Hexagonal Ba4Mn3F14 from first principles

The starting structure is that of Sr4Zn3F14 (P-62m), with Zn replaced by Mn, and Sr replaced by Ba.

Method
VASP relaxed the atoms and the lattice in PBE+U, with PBE PAW potentials (F, Mn_pv, Ba_sv_GW), a 520 eV cutoff, Gaussian smearing of 0.05 eV, U = 3.9 eV on Mn d and 4×4×3 k-points along the computed cell's own vectors. r2SCAN was run once at that geometry, with no U, from the same starting spins. The spins are collinear and spin–orbit coupling is left out, so no moment has an orbital part. An atom's moment is the part within a sphere round it, so the atoms' moments needn't add up to the cell's. In a test, such moments on V to Ni lay typically 0.2 to 0.4 μB from measured ordered moments. In a test, a search of spin orders like the one below ended with antiparallel spins for three in four known antiferromagnets, and with parallel ones for seven in eight ferromagnets.

Computing times, on virtual CPUs of a shared Intel Xeon server
Method | k-points | Work | Runs | Total CPU time
PBE+U (VASP) | 4×4×3 | 1 cell of 21 atoms, relaxed | 5 | 3.7 h
r2SCAN (VASP) | 4×4×3 | 1 cell of 21 atoms, fixed geometry | 1 | 2.1 h
A total includes any relaxation, mostly from another method's geometry, and further runs for band edges, spin states, other properties or references, whose cells and meshes can differ.

The PBE+U formation energy is against the pure elements, each relaxed by the same method but with no U on Mn. It includes the fitted corrections of Wang et al. (2021) that the Materials Project uses: −0.462 eV for each F and −1.668 eV for each Mn. In a test on known compounds, such values lay typically 0.05 eV per atom from measured enthalpies, and over 0.18 in one case of ten. It doesn't show whether the crystal is stable against other compounds.

Results
Property | Method and value
Net spin moment of the 21-atom cell | PBE+U gives 5.00 μB, r2SCAN gives 5.00 μB
Formation energy | PBE+U gives −3.671 eV/atom
Volume | PBE+U gives 16.50 Å³ per atom

In PBE+U the state given has antiparallel spins that don't cancel, and a gap at the computed k-points. Its spins started with sizes of 5 μB on Mn. The crystal was first relaxed from a start with parallel spins, and one other pattern of signs was then tried at that geometry. That lay 5 meV per atom of Mn below the first state, so it was relaxed in its turn and is the one given. The first had parallel spins, with a net moment of 15.00 μB for this cell. So small a difference leaves the true order open. The relaxation kept the symmetry of the atoms and their starting spins. Any distortions of under 0.02 Å were then averaged out.

Structure
The crystal is hexagonal (P-62m). Its 21-atom cell in extended XYZ format, in Å:
21
Lattice="7.1981 0 0 -3.5991 6.2337 0 0 0 7.7203" pbc="T T T"
F 1.765 0 0
F -2.192 3.797 5.684
F 1.407 2.437 5.684
F 3.599 2.078 0
F 0 4.156 0
F 4.385 0 5.684
F 2.717 4.706 0
F 2.635 4.564 3.86
F -0.964 1.669 3.86
F 1.928 0 3.86
F 4.385 0 2.036
F -2.192 3.797 2.036
F 1.407 2.437 2.036
F -0.882 1.528 0
Mn 3.911 0 0
Mn 1.644 2.847 0
Mn -1.955 3.387 0
Ba 0 4.156 3.86
Ba 3.599 2.078 3.86
Ba 0 0 2.017
Ba 0 0 5.703

Spin moments in μB, in the same order of atoms:
PBE+U: 0.02 −0.02 0.02 0.02 0.02 0.02 0.02 0.00 0.00 0.00 0.02 −0.02 0.02 −0.01 4.67 4.67 −4.66 0.00 0.00 0.00 0.00
r2SCAN: 0.03 −0.03 0.03 0.02 0.02 0.03 0.03 0.00 0.00 0.00 0.03 −0.03 0.03 −0.02 4.61 4.61 −4.60 0.00 0.00 0.00 0.00